Hg2Mg2SeSTe2 (Pmm2)

This crystal was modelled from HgZnSeTe (Pmm2; itself made from HgTe by substitution) by making a 2 + 2 superlattice of Se and S (100) planes ({100} on the underlying tetragonal axes), then replacing Zn by Mg.

How was it computed?
Structure relaxed by LDA in the program VASP. Also run on that structure: the hybrid HSE06+D3(BJ) (VASP). Relaxed separately: the machine-learned potential PET-OMAD-S.

Computing times, on virtual CPUs of a shared server
Method | k-points | One run
LDA (VASP) | 6×4×2 | 4.3 min on 2 CPUs
SCAN (VASP) | 6×4×2 | 12 min on 12 CPUs
HSE06+D3(BJ) (VASP) | 3×2×1 | 5.6 min on 4 CPUs
PET-OMAD-S | n/a | under 1 s on 1 CPU
One run is the wall time to compute the 16-atom cell from scratch, at fixed geometry with those k-points, plus any analysis of its bands, orbitals and charges, which differs between methods.

Spin-orbit coupling is left out of the properties listed below, though the crystal holds Hg and Te. The formation energy's elemental references include the S8 molecule.

Where are the atoms?
The crystal is orthorhombic, Pmm2 (No. 25), with a = 4.364 Å, b = 17.588 Å, c = 5.989 Å. Its sites are Mg 1c (1/2, 0, 0.464), 2h (1/2, 0.2405, 0.468), 1d (1/2, 1/2, 0.470); S 2h (1/2, 0.1210, 0.262); Se 2h (1/2, 0.3709, 0.270); Te 1a (0, 0, 0.744), 2g (0, 0.2469, 0.744), 1b (0, 1/2, 0.745); Hg 2g (0, 0.1237, 0.028), 2g (0, 0.3738, 0.016).

What does the calculation predict?
Property | Method and value
Band gap (eV) | LDA gives 0.41, HSE06+D3(BJ) gives 1.33
Formation energy (eV/atom) | LDA gives −0.610, PET-OMAD-S gives −0.585
Volume per atom (Å³) | LDA gives 28.73, PET-OMAD-S gives 29.52
Bulk modulus (GPa) | PET-OMAD-S gives 43
Harmonic-mean electron mass (m_e) | LDA gives 0.067
Harmonic-mean hole mass (m_e) | LDA gives 0.16

In LDA the gap is direct; the valence edge is mainly Te p and Se p.

What is known of its stability?
At 0 K, PET-OMAD-S finds no imaginary vibration in a supercell of 64 atoms.